Relaxed structures from a DFT study of Ga on Zn's site in ZnTe (F-43m)

They can include metastable forms and reference structures, such as a clean host or a free molecule. Learned potentials proposed many of the starting structures, and made any amorphous part.

A periodic cell (GaTe27Zn26, charge +1), relaxed in r2SCAN+rVV10:
54
Lattice="9.1221 0 -9.1221 0 9.1221 -9.1221 9.1221 9.1221 0" pbc="T T T"
Te 10.652 10.644 -16.711
Te 13.684 13.68 -16.72
Te 16.731 16.722 -16.732
Te 10.643 7.598 -13.678
Te 7.603 10.639 -13.681
Te 13.683 10.647 -13.683
Te 10.647 13.681 -13.682
Te 16.719 13.681 -13.684
Te 13.682 16.718 -13.682
Zn 6.087 6.094 -12.156
Zn 9.122 9.129 -12.154
Zn 12.157 12.165 -12.153
Te 16.715 10.637 -10.653
Te 10.643 4.558 -10.641
Te 7.603 7.599 -10.64
Te 13.678 7.596 -10.643
Te 4.562 10.637 -10.641
Te 10.641 10.639 -10.642
Te 7.603 13.67 -10.643
Te 13.682 13.681 -10.646
Te 10.633 16.722 -10.635
Ga 9.126 0.022 -9.118
Zn 6.064 3.064 -9.092
Zn 3.057 6.071 -9.088
Zn 9.123 6.094 -9.12
Zn 6.089 9.128 -9.12
Zn 12.156 9.128 -9.12
Zn 9.125 12.162 -9.118
Te 7.601 4.559 -7.601
Te 4.563 7.598 -7.6
Te 10.64 7.599 -7.602
Te 7.602 10.639 -7.602
Te 13.681 10.637 -7.604
Te 10.642 13.675 -7.6
Zn 6.066 0.032 -6.063
Zn 3.046 3.046 -6.076
Zn 9.09 3.068 -6.058
Zn 0.032 6.07 -6.062
Zn 6.078 6.08 -6.077
Zn 12.16 6.094 -6.085
Zn 3.062 9.095 -6.058
Zn 9.122 9.126 -6.086
Zn 6.09 12.165 -6.087
Te 4.561 4.556 -4.561
Te 7.601 7.595 -4.564
Te 10.639 10.638 -4.563
Zn 3.058 0.033 -3.056
Zn 0.031 3.065 -3.059
Zn 9.093 6.067 -3.055
Zn 6.06 9.09 -3.062
Zn 6.077 3.046 -3.043
Zn 3.045 6.079 -3.043
Zn 3.062 3.064 -0.029
Zn 6.068 6.068 -0.031

A periodic cell (GaTe27Zn26, charge -1), relaxed in r2SCAN+rVV10:
54
Lattice="9.1221 0 -9.1221 0 9.1221 -9.1221 9.1221 9.1221 0" pbc="T T T"
Zn 12.054 12.067 -18.139
Zn 15.17 15.189 -18.104
Te 10.426 10.45 -16.934
Te 13.623 13.618 -16.693
Te 16.673 16.716 -16.572
Zn 12.053 9.247 -15.304
Zn 9.222 12.07 -15.307
Zn 15.201 12.179 -15.167
Zn 12.189 15.207 -15.164
Zn 9.122 6.1 -15.137
Zn 6.086 9.163 -15.109
Te 10.672 7.639 -13.666
Te 13.642 10.637 -13.712
Te 10.657 13.621 -13.729
Te 7.638 10.695 -13.649
Te 16.735 13.672 -13.644
Te 13.713 16.724 -13.642
Zn 12.187 12.181 -12.153
Zn 9.231 15.179 -12.182
Zn 9.147 3.077 -12.117
Zn 6.108 6.086 -12.12
Zn 12.185 6.141 -12.115
Zn 3.113 9.148 -12.144
Zn 9.139 9.149 -12.144
Zn 15.214 9.26 -12.137
Zn 6.114 12.203 -12.113
Te 10.765 16.706 -10.682
Te 10.683 4.581 -10.602
Te 7.623 7.618 -10.611
Te 13.715 7.641 -10.583
Te 4.579 10.684 -10.6
Te 10.664 10.66 -10.609
Te 16.769 10.722 -10.577
Te 7.633 13.714 -10.589
Te 13.703 13.677 -10.613
Zn 6.108 3.083 -9.082
Zn 3.08 6.1 -9.106
Zn 9.144 6.096 -9.09
Zn 6.086 9.142 -9.097
Zn 12.187 9.162 -9.067
Zn 9.146 12.184 -9.079
Te 7.63 4.582 -7.551
Te 4.562 7.636 -7.564
Te 10.667 7.616 -7.564
Te 7.617 10.652 -7.568
Te 10.657 13.719 -7.566
Te 13.706 10.676 -7.544
Zn 6.111 6.138 -6.051
Zn 3.06 3.093 -6.037
Zn 9.156 9.154 -6.044
Te 4.59 4.606 -4.515
Te 7.638 7.636 -4.515
Te 10.679 10.667 -4.52
Ga 7.98 7.918 -1.115

A periodic cell (GaTe27Zn26, atomic moments summing to 0.6 μB), relaxed in r2SCAN+rVV10:
54
Lattice="9.1221 0 -9.1221 0 9.1221 -9.1221 9.1221 9.1221 0" pbc="T T T"
Zn 15.188 15.195 -18.236
Te 10.673 10.696 -16.695
Te 13.676 13.67 -16.722
Te 16.63 16.668 -16.62
Zn 9.121 6.07 -15.181
Zn 12.162 9.122 -15.202
Zn 15.203 12.163 -15.201
Te 10.639 7.6 -13.681
Te 7.596 10.642 -13.675
Te 13.682 10.63 -13.684
Te 10.642 13.669 -13.69
Te 16.721 13.672 -13.678
Te 13.684 16.701 -13.683
Zn 6.087 6.083 -12.157
Zn 12.17 6.092 -12.163
Zn 9.122 9.128 -12.159
Zn 15.205 9.125 -12.16
Zn 12.164 12.163 -12.164
Zn 9.132 15.196 -12.175
Te 16.683 10.717 -10.68
Te 10.749 16.668 -10.733
Te 10.644 4.571 -10.645
Te 7.601 7.6 -10.642
Te 13.687 7.6 -10.637
Te 4.57 10.643 -10.646
Te 10.641 10.639 -10.641
Te 7.608 13.693 -10.635
Te 13.687 13.673 -10.647
Zn 6.062 3.064 -9.103
Zn 3.064 6.069 -9.121
Zn 9.122 6.091 -9.121
Zn 6.083 9.129 -9.12
Zn 12.162 9.127 -9.12
Zn 9.123 12.168 -9.12
Ga 9.109 18.179 -9.135
Te 7.597 4.571 -7.599
Te 4.562 7.6 -7.603
Te 10.642 7.598 -7.602
Te 7.603 10.639 -7.602
Te 13.675 10.641 -7.597
Te 10.638 13.69 -7.606
Zn 3.037 3.054 -6.084
Zn 9.102 3.056 -6.07
Zn 6.079 6.092 -6.073
Zn 12.16 6.081 -6.083
Zn 9.124 9.127 -6.081
Zn 6.042 0.016 -6.041
Te 4.56 4.559 -4.56
Te 7.607 7.601 -4.556
Te 10.647 10.64 -4.567
Zn 3.084 0.016 -3.079
Zn 0.02 3.062 -3.057
Zn 6.088 3.057 -3.033
Zn 3.053 3.059 -0.017

A periodic cell (GaTe27Zn26, charge -1), relaxed in r2SCAN+rVV10:
54
Lattice="9.1221 0 -9.1221 0 9.1221 -9.1221 9.1221 9.1221 0" pbc="T T T"
Zn 12.115 12.128 -18.136
Zn 15.263 15.282 -18.134
Te 16.851 16.866 -16.852
Te 13.687 13.683 -16.73
Te 10.538 10.582 -16.648
Zn 18.137 15.284 -15.265
Zn 15.277 18.165 -15.276
Zn 12.133 9.13 -15.185
Zn 9.086 12.153 -15.158
Zn 15.184 12.17 -15.191
Zn 12.159 15.179 -15.201
Te 10.615 7.574 -13.68
Te 7.559 10.62 -13.661
Te 13.673 10.63 -13.679
Te 10.628 13.66 -13.683
Te 16.717 13.692 -13.7
Te 13.732 16.683 -13.736
Zn 9.112 9.117 -12.162
Zn 12.149 12.153 -12.154
Zn 9.112 15.173 -12.155
Zn 15.197 15.181 -12.159
Zn 12.199 18.13 -12.194
Zn 12.137 6.095 -12.133
Zn 15.189 9.137 -12.132
Zn 18.14 12.147 -12.133
Zn 6.075 12.158 -12.13
Te 10.677 16.608 -10.659
Te 10.616 4.546 -10.62
Te 7.586 7.583 -10.634
Te 13.681 7.578 -10.616
Te 4.539 10.616 -10.637
Te 10.626 10.627 -10.627
Te 16.644 10.614 -10.556
Te 7.573 13.687 -10.611
Te 13.675 13.658 -10.63
Zn 9.099 6.07 -9.102
Zn 6.065 9.114 -9.114
Zn 12.163 9.118 -9.111
Zn 9.111 12.173 -9.108
Zn 15.152 12.161 -9.084
Zn 12.165 15.161 -9.1
Te 7.57 4.553 -7.571
Te 4.539 7.59 -7.586
Te 10.63 7.583 -7.59
Te 7.586 10.629 -7.588
Te 13.66 10.622 -7.561
Te 10.613 13.683 -7.568
Zn 9.118 9.119 -6.063
Zn 12.138 12.159 -6.069
Zn 6.059 6.089 -6.049
Te 4.537 4.549 -4.532
Te 7.591 7.596 -4.534
Te 10.639 10.62 -4.539
Ga 1.202 1.155 -1.212

A periodic cell (GaTe64Zn63, charge +1), relaxed in r2SCAN+rVV10:
128
Lattice="-12.1628 0 12.1628 0 12.1628 12.1628 -12.1628 12.1628 0" pbc="T T T"
Ga 0 0.001 0
Zn -3.065 3.063 0.033
Zn -6.083 6.084 0.009
Zn -9.101 9.101 0.036
Zn -6.088 3.049 3.048
Zn -9.114 6.075 3.049
Zn -3.049 6.088 3.048
Zn -6.075 9.114 3.049
Zn -3.063 0.035 3.062
Zn -0.035 3.065 3.065
Zn -12.127 9.101 3.061
Zn -9.1 12.129 3.063
Te -4.561 4.559 4.561
Te -7.601 7.599 4.562
Te -10.641 10.64 4.572
Te -13.682 13.68 4.572
Zn -6.082 0.009 6.081
Zn -9.115 3.049 6.074
Zn -3.049 3.049 6.088
Zn -12.154 6.083 6.08
Zn -6.082 6.081 6.081
Zn -0.009 6.084 6.082
Zn -15.202 9.126 6.087
Zn -9.114 9.114 6.088
Zn -3.049 9.114 6.074
Zn -12.162 12.164 6.098
Zn -6.082 12.154 6.08
Zn -9.125 15.203 6.088
Te -7.601 4.559 7.602
Te -10.642 7.601 7.603
Te -4.562 7.599 7.601
Te -13.683 10.64 7.603
Te -7.603 10.64 7.603
Te -16.722 13.681 7.603
Te -10.641 13.682 7.604
Te -13.683 16.721 7.603
Zn -9.1 0.035 9.1
Zn -6.075 3.049 9.114
Zn -12.13 3.064 9.097
Zn -15.202 6.089 9.123
Zn -9.115 6.088 9.114
Zn -3.049 6.075 9.114
Zn -18.238 9.125 9.124
Zn -12.162 9.125 9.124
Zn -6.088 9.114 9.114
Zn -0.035 9.102 9.101
Zn -3.064 12.129 9.098
Zn -15.202 12.164 9.124
Zn -9.124 12.162 9.123
Zn -12.165 15.202 9.124
Zn -6.089 15.203 9.123
Zn -9.125 18.238 9.124
Te -10.643 4.568 10.643
Te -13.684 7.601 10.642
Te -7.603 7.601 10.642
Te -16.723 10.64 10.643
Te -10.642 10.64 10.642
Te -4.57 10.64 10.642
Te -19.754 13.681 10.644
Te -13.683 13.681 10.642
Te -7.603 13.682 10.641
Te -16.722 16.721 10.643
Te -10.642 16.72 10.641
Te -13.683 19.752 10.643
Zn -9.099 3.064 12.129
Zn -3.061 9.102 12.128
Zn -12.163 6.098 12.162
Zn -6.081 6.083 12.154
Zn -15.202 9.125 12.164
Zn -9.124 9.124 12.161
Zn -18.228 12.164 12.164
Zn -12.163 12.164 12.162
Zn -6.099 12.163 12.161
Zn -15.202 15.202 12.161
Zn -9.125 15.202 12.164
Zn -12.163 18.227 12.162
Te -13.683 4.568 13.682
Te -16.722 7.601 13.683
Te -10.642 7.601 13.684
Te -19.753 10.64 13.684
Te -13.683 10.64 13.683
Te -7.603 10.64 13.683
Te -22.8 13.684 13.689
Te -16.722 13.682 13.685
Te -10.642 13.681 13.683
Te -4.571 13.68 13.681
Te -19.766 16.72 13.685
Te -13.684 16.72 13.684
Te -7.603 16.721 13.683
Te -10.642 19.75 13.683
Te -16.72 19.765 13.685
Te -13.685 22.797 13.688
Zn -9.124 6.089 15.201
Zn -12.165 9.124 15.201
Zn -6.088 9.125 15.201
Zn -15.202 12.162 15.201
Zn -9.124 12.164 15.201
Zn -18.238 15.203 15.201
Zn -12.162 15.202 15.201
Zn -15.202 18.238 15.201
Te -13.683 7.601 16.722
Te -16.722 10.641 16.723
Te -10.642 10.64 16.722
Te -19.766 13.684 16.722
Te -13.685 13.682 16.722
Te -7.603 13.681 16.722
Te -22.802 16.721 16.723
Te -16.724 16.723 16.724
Te -10.643 16.721 16.722
Te -19.764 19.763 16.724
Te -13.685 19.765 16.721
Te -16.721 22.802 16.721
Zn -9.125 9.125 18.238
Zn -12.164 12.163 18.226
Zn -15.202 15.203 18.236
Zn -18.244 18.247 18.244
Te -13.684 10.64 19.754
Te -16.723 13.684 19.765
Te -10.644 13.68 19.754
Te -19.764 16.723 19.764
Te -13.685 16.721 19.765
Te -22.803 19.765 19.768
Te -16.724 19.763 19.764
Te -19.767 22.802 19.767
Te -13.688 13.683 22.799
Te -16.723 16.721 22.803
Te -19.767 19.765 22.804
Te -22.8 22.798 22.803

A periodic cell (GaTe64Zn63, charge -1), relaxed in r2SCAN+rVV10:
128
Lattice="-12.1628 0 12.1628 0 12.1628 12.1628 -12.1628 12.1628 0" pbc="T T T"
Zn -6.079 3.046 3.037
Zn -9.13 6.095 3.034
Zn -12.175 9.111 3.073
Zn -15.232 12.169 3.086
Te -10.636 10.653 4.549
Te -4.562 4.568 4.563
Te -7.604 7.609 4.559
Te -13.68 13.698 4.554
Zn -9.129 3.044 6.086
Zn -3.036 3.039 6.073
Zn -6.083 6.096 6.082
Zn -9.137 9.138 6.069
Zn -12.172 12.164 6.058
Te -7.602 4.566 7.602
Te -10.648 7.602 7.599
Te -4.558 7.607 7.605
Te -13.685 10.644 7.6
Te -7.608 10.643 7.597
Te -16.727 13.682 7.599
Te -10.648 13.682 7.596
Te -13.688 16.722 7.597
Zn -6.09 3.038 9.127
Zn -12.162 3.07 9.114
Zn -9.131 6.082 9.128
Zn -12.169 9.125 9.119
Zn -6.084 9.136 9.125
Zn -21.242 12.166 9.097
Zn -15.208 12.162 9.118
Zn -9.124 12.172 9.117
Zn -12.161 15.208 9.116
Zn -15.2 18.246 9.127
Te -10.631 4.559 10.648
Te -13.685 7.604 10.641
Te -7.607 7.603 10.64
Te -16.726 10.643 10.64
Te -10.644 10.646 10.643
Te -4.572 10.647 10.647
Te -19.771 13.697 10.646
Te -13.684 13.686 10.642
Te -7.606 13.685 10.645
Te -16.729 16.722 10.639
Te -10.645 16.723 10.644
Te -13.685 19.761 10.644
Ga -1.139 11 11.028
Zn -15.214 3.073 12.165
Zn -6.13 6.042 12.16
Zn -12.171 6.066 12.154
Zn -21.256 9.111 12.152
Zn -15.207 9.125 12.157
Zn -9.125 9.124 12.166
Zn -18.268 12.162 12.154
Zn -12.165 12.169 12.161
Zn -6.081 12.17 12.168
Zn -21.387 15.108 12.235
Zn -15.21 15.208 12.165
Zn -9.121 15.211 12.161
Zn -12.165 18.254 12.163
Zn -15.238 21.266 12.248
Te -22.974 13.524 13.513
Te -13.677 4.559 13.695
Te -16.727 7.602 13.678
Te -10.648 7.599 13.678
Te -13.683 10.645 13.682
Te -7.606 10.646 13.684
Te -19.777 10.652 13.689
Te -16.729 13.681 13.677
Te -10.643 13.685 13.684
Te -4.562 13.687 13.686
Te -19.805 16.686 13.662
Te -13.682 16.723 13.682
Te -7.601 16.728 13.685
Te -16.781 19.711 13.692
Te -10.645 19.772 13.682
Te -13.729 22.78 13.8
Zn -21.39 12.246 15.098
Zn -24.253 15.108 15.099
Zn -15.198 6.082 15.194
Zn -9.134 6.055 15.19
Zn -18.257 9.138 15.189
Zn -12.16 9.123 15.201
Zn -6.096 9.114 15.206
Zn -15.21 12.171 15.201
Zn -9.121 12.166 15.206
Zn -18.276 15.197 15.192
Zn -12.166 15.21 15.206
Zn -15.217 18.235 15.207
Te -13.687 7.603 16.719
Te -16.729 10.643 16.719
Te -10.643 10.646 16.721
Te -19.803 13.663 16.685
Te -13.682 13.684 16.721
Te -7.602 13.688 16.725
Te -22.826 16.686 16.681
Te -16.742 16.709 16.714
Te -10.642 16.728 16.726
Te -19.778 19.745 16.711
Te -13.698 19.74 16.738
Te -16.749 22.794 16.738
Zn -12.167 6.041 18.194
Zn -15.201 9.135 18.242
Zn -9.122 9.113 18.23
Zn -18.284 12.169 18.205
Zn -12.161 12.168 18.247
Zn -6.086 12.161 18.243
Zn -21.297 15.198 18.211
Zn -15.215 15.206 18.238
Zn -18.254 18.237 18.235
Zn -15.21 21.284 18.245
Zn -12.174 18.241 18.25
Te -16.767 13.685 19.724
Te -19.776 16.709 19.747
Te -22.8 19.711 19.708
Te -19.754 22.792 19.741
Te -13.681 10.646 19.757
Te -10.641 13.685 19.766
Te -13.695 16.726 19.755
Te -16.731 19.756 19.759
Zn -15.213 12.255 21.278
Zn -18.252 15.207 21.275
Zn -21.284 18.235 21.271
Zn -15.207 18.245 21.282
Zn -24.245 21.262 21.252
Zn -18.246 21.283 21.28
Te -13.692 13.784 22.8
Te -16.736 16.727 22.795
Te -19.753 19.741 22.791
Te -22.692 22.778 22.76
Zn -18.241 18.243 24.316

A periodic cell (GaTe64Zn63, atomic moments summing to 0.6 μB), relaxed in r2SCAN+rVV10:
128
Lattice="-12.1628 0 12.1628 0 12.1628 12.1628 -12.1628 12.1628 0" pbc="T T T"
Zn -3.061 3.064 0.014
Zn -6.077 6.079 0.004
Zn -6.086 3.048 3.043
Zn -9.121 6.086 3.041
Zn -3.042 6.089 3.045
Zn -9.115 12.164 3.047
Zn -3.088 0.011 3.089
Zn -0.01 3.06 3.057
Zn -12.164 9.1 3.07
Te -4.56 4.561 4.562
Te -7.601 7.603 4.562
Te -10.644 10.644 4.562
Te -13.687 13.686 4.564
Zn -6.08 0.006 6.081
Zn -9.119 3.048 6.077
Zn -3.042 3.048 6.087
Zn -12.158 6.079 6.085
Zn -6.08 6.087 6.083
Zn -0.002 6.078 6.077
Zn -9.121 9.126 6.081
Zn -12.166 12.167 6.084
Zn -6.082 12.163 6.08
Zn -9.123 15.205 6.08
Te -7.601 4.561 7.603
Te -10.642 7.602 7.601
Te -4.56 7.603 7.603
Te -13.686 10.639 7.599
Te -7.601 10.642 7.603
Te -16.724 13.683 7.601
Te -10.642 13.682 7.602
Te -13.682 16.726 7.604
Zn -9.073 0.011 9.075
Zn -6.075 3.049 9.121
Zn -12.149 3.063 9.103
Zn -15.203 6.081 9.123
Zn -9.118 6.089 9.12
Zn -3.039 6.087 9.123
Zn -12.165 9.125 9.121
Zn -6.079 9.126 9.123
Zn -15.205 12.164 9.12
Zn -9.123 12.166 9.123
Zn -3.052 12.162 9.111
Zn -12.162 15.206 9.122
Zn -6.082 15.206 9.122
Te -10.638 4.564 10.641
Te -13.684 7.599 10.642
Te -7.599 7.602 10.643
Te -16.726 10.639 10.639
Te -10.642 10.64 10.643
Te -4.561 10.644 10.646
Te -19.76 13.685 10.638
Te -13.684 13.682 10.642
Te -7.601 13.682 10.643
Te -16.721 16.726 10.643
Te -10.641 16.725 10.642
Te -13.681 19.768 10.644
Zn -9.104 3.06 12.152
Zn -12.163 6.087 12.163
Zn -6.085 6.078 12.161
Zn -21.253 9.098 12.162
Zn -15.204 9.125 12.161
Zn -9.121 9.124 12.165
Zn -3.071 9.097 12.164
Zn -18.241 12.167 12.16
Zn -12.162 12.166 12.163
Zn -6.084 12.167 12.167
Zn -15.203 15.207 12.163
Zn -9.122 15.206 12.162
Zn -12.161 18.247 12.164
Ga -12.169 24.263 12.155
Te -13.684 4.564 13.687
Te -16.724 7.602 13.684
Te -10.641 7.6 13.684
Te -19.763 10.643 13.681
Te -13.682 10.64 13.683
Te -7.599 10.639 13.686
Te -22.767 13.739 13.72
Te -16.724 13.683 13.684
Te -10.64 13.681 13.685
Te -4.564 13.685 13.689
Te -19.759 16.727 13.684
Te -13.683 16.725 13.684
Te -7.603 16.724 13.683
Te -16.741 19.743 13.687
Te -10.641 19.768 13.684
Te -13.79 22.729 13.785
Zn -9.123 6.08 15.202
Zn -18.244 9.126 15.204
Zn -12.161 9.124 15.204
Zn -15.203 12.166 15.203
Zn -9.12 12.163 15.205
Zn -18.245 15.205 15.202
Zn -12.164 15.206 15.203
Zn -15.207 18.242 15.206
Zn -18.247 21.281 15.206
Te -13.682 7.602 16.726
Te -16.722 10.642 16.725
Te -10.639 10.639 16.726
Te -19.758 13.683 16.73
Te -13.682 13.682 16.725
Te -7.6 13.682 16.725
Te -22.803 16.728 16.729
Te -16.725 16.719 16.725
Te -10.643 16.724 16.723
Te -13.686 19.743 16.74
Te -19.767 19.756 16.721
Te -16.746 22.795 16.745
Zn -15.202 9.126 18.247
Zn -12.158 12.167 18.242
Zn -15.203 15.205 18.244
Zn -18.244 18.243 18.244
Zn -21.282 21.281 18.241
Zn -15.206 21.282 18.245
Te -22.801 19.743 19.747
Te -19.742 22.795 19.742
Te -13.679 10.644 19.765
Te -16.732 13.683 19.757
Te -10.636 13.685 19.762
Te -19.764 16.719 19.763
Te -13.683 16.728 19.758
Te -16.722 19.758 19.766
Zn -12.16 9.098 21.254
Zn -21.282 18.242 21.281
Zn -18.242 21.282 21.282
Te -22.7 22.728 22.699
Te -13.732 13.747 22.757
Te -16.73 16.728 22.805
Te -19.747 19.742 22.802

A periodic cell (GaTe27Zn26, charge +1), relaxed in HSE06:
54
Lattice="9.1221 0 -9.1221 0 9.1221 -9.1221 9.1221 9.1221 0" pbc="T T T"
Te 10.648 10.644 -16.716
Te 13.69 13.687 -16.717
Te 16.723 16.718 -16.724
Te 10.639 7.601 -13.664
Te 7.605 10.633 -13.667
Te 13.685 10.647 -13.681
Te 10.65 13.687 -13.676
Te 16.717 13.686 -13.688
Te 13.684 16.717 -13.683
Zn 6.088 6.095 -12.155
Zn 12.156 12.162 -12.151
Zn 9.123 9.128 -12.144
Te 10.635 4.57 -10.636
Te 7.601 7.599 -10.642
Te 13.664 7.6 -10.64
Te 4.575 10.633 -10.637
Te 10.643 10.638 -10.64
Te 16.717 10.642 -10.649
Te 7.603 13.66 -10.64
Te 13.677 13.686 -10.647
Te 10.642 16.718 -10.642
Ga 9.123 0.009 -9.12
Zn 6.057 3.067 -9.084
Zn 3.058 6.068 -9.078
Zn 9.123 6.104 -9.12
Zn 6.099 9.127 -9.12
Zn 12.148 9.127 -9.12
Zn 9.123 12.151 -9.12
Te 7.607 4.57 -7.609
Te 4.578 7.602 -7.604
Te 10.642 7.6 -7.602
Te 7.602 10.638 -7.601
Te 13.667 10.634 -7.606
Te 10.64 13.66 -7.604
Zn 6.062 0.041 -6.061
Zn 3.047 3.046 -6.075
Zn 9.083 3.071 -6.053
Zn 0.043 6.068 -6.063
Zn 6.077 6.076 -6.077
Zn 12.159 6.097 -6.086
Zn 3.064 9.085 -6.056
Zn 9.122 9.126 -6.095
Zn 6.093 12.162 -6.089
Te 4.56 4.554 -4.561
Te 7.602 7.599 -4.579
Te 10.638 10.634 -4.577
Zn 3.061 0.041 -3.06
Zn 0.038 3.068 -3.065
Zn 9.081 6.068 -3.055
Zn 6.061 9.082 -3.06
Zn 6.076 3.046 -3.044
Zn 3.045 6.076 -3.043
Zn 3.067 3.07 -0.036
Zn 6.067 6.069 -0.042

A periodic cell (GaTe27Zn26, charge -1), relaxed in HSE06:
54
Lattice="9.1221 0 -9.1221 0 9.1221 -9.1221 9.1221 9.1221 0" pbc="T T T"
Zn 12.054 12.067 -18.139
Zn 15.17 15.189 -18.104
Te 10.426 10.45 -16.934
Te 13.623 13.618 -16.693
Te 16.673 16.716 -16.572
Zn 12.053 9.247 -15.304
Zn 9.222 12.07 -15.307
Zn 15.201 12.179 -15.167
Zn 12.189 15.207 -15.164
Zn 9.122 6.1 -15.137
Zn 6.086 9.163 -15.109
Te 10.672 7.639 -13.666
Te 13.642 10.637 -13.712
Te 10.657 13.621 -13.729
Te 7.638 10.695 -13.649
Te 16.735 13.672 -13.644
Te 13.713 16.724 -13.642
Zn 12.187 12.181 -12.153
Zn 9.231 15.179 -12.182
Zn 9.147 3.077 -12.117
Zn 6.108 6.086 -12.12
Zn 12.185 6.141 -12.115
Zn 3.113 9.148 -12.144
Zn 9.139 9.149 -12.144
Zn 15.214 9.26 -12.137
Zn 6.114 12.203 -12.113
Te 10.765 16.706 -10.682
Te 10.683 4.581 -10.602
Te 7.623 7.618 -10.611
Te 13.715 7.641 -10.583
Te 4.579 10.684 -10.6
Te 10.664 10.66 -10.609
Te 16.769 10.722 -10.577
Te 7.633 13.714 -10.589
Te 13.703 13.677 -10.613
Zn 6.108 3.083 -9.082
Zn 3.08 6.1 -9.106
Zn 9.144 6.096 -9.09
Zn 6.086 9.142 -9.097
Zn 12.187 9.162 -9.067
Zn 9.146 12.184 -9.079
Te 7.63 4.582 -7.551
Te 4.562 7.636 -7.564
Te 10.667 7.616 -7.564
Te 7.617 10.652 -7.568
Te 10.657 13.719 -7.566
Te 13.706 10.676 -7.544
Zn 6.111 6.138 -6.051
Zn 3.06 3.093 -6.037
Zn 9.156 9.154 -6.044
Te 4.59 4.606 -4.515
Te 7.638 7.636 -4.515
Te 10.679 10.667 -4.52
Ga 7.98 7.918 -1.115

A periodic cell (GaTe27Zn26, net moment 1 μB), relaxed in HSE06:
54
Lattice="9.1221 0 -9.1221 0 9.1221 -9.1221 9.1221 9.1221 0" pbc="T T T"
Te 10.651 10.662 -16.717
Te 13.668 13.664 -16.721
Te 16.612 16.659 -16.6
Zn 9.121 6.074 -15.168
Te 10.64 7.605 -13.679
Te 7.594 10.647 -13.674
Te 13.679 10.636 -13.685
Te 10.64 13.665 -13.693
Te 16.718 13.67 -13.676
Te 13.676 16.696 -13.676
Zn 6.09 6.086 -12.152
Zn 12.171 6.099 -12.162
Zn 9.119 9.135 -12.158
Zn 15.205 9.132 -12.161
Zn 12.161 12.166 -12.161
Te 16.693 10.703 -10.668
Te 10.758 16.663 -10.739
Te 10.646 4.567 -10.645
Te 7.602 7.601 -10.64
Te 13.685 7.607 -10.635
Te 4.569 10.649 -10.648
Te 10.639 10.644 -10.639
Te 7.61 13.708 -10.63
Te 13.689 13.671 -10.645
Zn 6.067 3.064 -9.102
Zn 3.074 6.072 -9.12
Zn 9.123 6.092 -9.12
Zn 15.176 6.077 -9.108
Zn 6.085 9.136 -9.124
Zn 12.161 9.136 -9.116
Zn 9.125 12.178 -9.119
Ga 9.091 18.139 -9.14
Te 7.599 4.566 -7.598
Te 4.566 7.603 -7.604
Te 10.641 7.601 -7.601
Te 7.606 10.643 -7.604
Te 13.676 10.646 -7.593
Te 10.637 13.702 -7.603
Zn 9.11 3.048 -6.079
Zn 3.036 3.067 -6.082
Zn 6.082 6.097 -6.072
Zn 12.155 6.083 -6.086
Zn 3.04 9.125 -6.083
Zn 9.128 9.136 -6.081
Zn 6.083 12.164 -6.082
Zn 6.03 0.02 -6.025
Te 4.561 4.566 -4.558
Te 7.608 7.605 -4.558
Te 10.647 10.646 -4.562
Zn 3.082 0.022 -3.075
Zn 0.016 3.063 -3.051
Zn 9.133 6.081 -3.06
Zn 6.093 3.074 -3.03
Zn 3.042 3.049 -0.014

A periodic cell (GaTe27Zn26, charge +1), relaxed in DD-RSH-CAM:
54
Lattice="9.1221 0 -9.1221 0 9.1221 -9.1221 9.1221 9.1221 0" pbc="T T T"
Te 10.64 10.637 -16.724
Te 13.69 13.688 -16.717
Te 16.733 16.728 -16.733
Te 10.638 7.603 -13.665
Te 7.606 10.632 -13.669
Te 13.685 10.648 -13.681
Te 10.65 13.688 -13.676
Te 16.717 13.687 -13.687
Te 13.684 16.717 -13.683
Zn 6.087 6.095 -12.155
Zn 12.156 12.161 -12.151
Zn 9.123 9.127 -12.143
Te 10.634 4.57 -10.635
Te 7.601 7.6 -10.642
Te 13.665 7.601 -10.639
Te 4.574 10.632 -10.636
Te 10.643 10.639 -10.64
Te 16.725 10.634 -10.641
Te 7.604 13.661 -10.639
Te 13.677 13.687 -10.647
Te 10.632 16.728 -10.632
Ga 9.123 0.01 -9.12
Zn 6.059 3.064 -9.087
Zn 3.055 6.07 -9.081
Zn 9.123 6.104 -9.121
Zn 6.099 9.126 -9.12
Zn 12.147 9.126 -9.12
Zn 9.123 12.15 -9.12
Te 7.608 4.57 -7.61
Te 4.577 7.603 -7.605
Te 10.642 7.6 -7.601
Te 7.602 10.638 -7.601
Te 13.669 10.633 -7.607
Te 10.639 13.662 -7.604
Zn 6.064 0.037 -6.064
Zn 3.046 3.044 -6.076
Zn 9.086 3.068 -6.055
Zn 0.04 6.07 -6.065
Zn 6.078 6.076 -6.078
Zn 12.159 6.096 -6.086
Zn 3.062 9.086 -6.058
Zn 9.122 9.125 -6.096
Zn 6.092 12.162 -6.089
Te 4.56 4.554 -4.561
Te 7.604 7.6 -4.578
Te 10.637 10.634 -4.576
Zn 3.058 0.038 -3.058
Zn 0.035 3.065 -3.063
Zn 9.083 6.07 -3.053
Zn 6.062 9.083 -3.058
Zn 6.077 3.044 -3.043
Zn 3.044 6.076 -3.042
Zn 3.065 3.067 -0.034
Zn 6.069 6.07 -0.039
